Relaxed structures: CrOCl

One point defect at a time was put into a sheet of CrOCl: O vacancy; Cr vacancy; Cl vacancy. The perfect cell has 24 atoms. Its lattice was held, and the atoms relaxed.

A sheet of CrOCl, spin-polarized, relaxed in LDA (VASP):
24
Lattice="-3.7893 6.2432 0 -3.7893 -6.2432 0 0 0 18.0734" pbc="T T F"
Cl -3.789 -4.682 6.534
Cl -3.789 -1.561 6.534
Cl -3.789 1.561 6.534
Cl -3.789 4.682 6.534
Cr -3.789 -3.122 8.201
Cr -3.789 0 8.201
Cr 0 0 8.201
Cr -3.789 3.122 8.201
O -1.895 -3.122 8.63
O -5.684 0 8.63
O -1.895 0 8.63
O -1.895 3.122 8.63
O -3.789 -4.682 9.444
O -3.789 -1.561 9.444
O -3.789 1.561 9.444
O -3.789 4.682 9.444
Cr -5.684 -1.561 9.873
Cr -1.895 -1.561 9.873
Cr -5.684 1.561 9.873
Cr -1.895 1.561 9.873
Cl -1.895 -3.122 11.539
Cl -5.684 0 11.539
Cl -1.895 0 11.539
Cl -1.895 3.122 11.539

A neutral O vacancy in a sheet of CrOCl, 24-atom cell, spin-polarized, relaxed in LDA (VASP):
23
Lattice="-3.7893 6.2432 0 -3.7893 -6.2432 0 0 0 18.0734" pbc="T T F"
Cl -3.789 -1.559 6.529
Cl -3.789 1.561 6.518
Cl -3.789 4.681 6.529
Cl -3.789 -4.682 6.611
Cr -3.789 -3.093 8.209
Cr -3.789 0.015 8.202
Cr -3.789 3.107 8.202
Cr -3.789 6.215 8.209
O -5.657 -3.135 8.638
O -1.922 -3.135 8.638
O -5.711 0.014 8.638
O -1.867 0.014 8.638
O -3.789 -1.531 9.449
O -3.789 1.561 9.432
O -3.789 4.652 9.449
Cr -5.721 1.561 9.839
Cr -1.858 1.561 9.839
Cr -5.684 -1.561 9.88
Cr -1.895 -1.561 9.88
Cl -5.605 -3.134 11.526
Cl -1.973 -3.134 11.526
Cl -5.763 0.013 11.526
Cl -1.816 0.013 11.526

A neutral Cr vacancy in a sheet of CrOCl, 24-atom cell, spin-polarized, relaxed in LDA (VASP):
23
Lattice="-3.7893 6.2432 0 -3.7893 -6.2432 0 0 0 18.0734" pbc="T T F"
Cl -3.667 -4.682 6.572
Cl -3.789 -1.561 6.584
Cl -3.912 1.561 6.572
Cl -3.789 4.682 6.584
Cr -3.727 -3.14 8.26
Cr -7.517 0.018 8.26
Cr -3.851 0.018 8.26
Cr -3.851 3.103 8.26
O -1.895 -2.892 8.533
O -5.684 -0.229 8.533
O -5.684 -3.09 8.634
O -1.895 -0.032 8.634
O -3.91 -4.682 9.359
O -3.669 1.561 9.359
O -3.789 -1.561 9.47
O -3.789 4.682 9.47
Cr -1.895 1.561 9.848
Cr -1.895 -1.624 9.904
Cr -5.684 -1.498 9.904
Cl -1.895 -3.06 11.497
Cl -5.684 -0.062 11.497
Cl -1.895 0.031 11.498
Cl -1.895 3.091 11.498

A neutral Cl vacancy in a sheet of CrOCl, 24-atom cell, spin-polarized, relaxed in LDA (VASP):
23
Lattice="-3.7893 6.2432 0 -3.7893 -6.2432 0 0 0 18.0734" pbc="T T F"
Cl -3.792 -4.679 6.532
Cl -3.786 -1.564 6.532
Cl -3.786 1.564 6.532
Cl -3.792 4.679 6.532
Cr -3.789 -3.122 8.204
Cr -3.77 0 8.192
Cr -0.019 0 8.192
Cr -3.789 3.122 8.204
O -1.895 -3.077 8.624
O -5.684 0 8.608
O -1.895 3.077 8.624
O -1.895 0 8.656
O -3.788 -4.695 9.445
O -3.79 -1.548 9.445
O -3.79 1.548 9.445
O -3.788 4.695 9.445
Cr -5.684 -1.523 9.822
Cr -5.684 1.523 9.822
Cr -1.895 -1.57 9.896
Cr -1.895 1.57 9.896
Cl -5.684 -3.035 11.539
Cl -5.684 3.035 11.539
Cl -1.895 0 11.57
